Relaxed structures: Y2ScInN4

In Y2ScInN4, every In atom was replaced by Al or Ga. Each began in the structure of Y2ScInN4, and the atoms and the lattice relaxed within its symmetry.

Y2ScGaN4 (R-3m), held on the lattice of Y2ScInN4, relaxed in PBE:
{"group": "R-3m", "cell": {"a": 3.389, "c": 32.537}, "sites": [["Ga", "3b", 0, 0, 0.5], ["N", "6c", 0, 0, 0.1292], ["N", "6c", 0, 0, 0.3739], ["Sc", "3a", 0, 0, 0], ["Y", "6c", 0, 0, 0.2475]]}
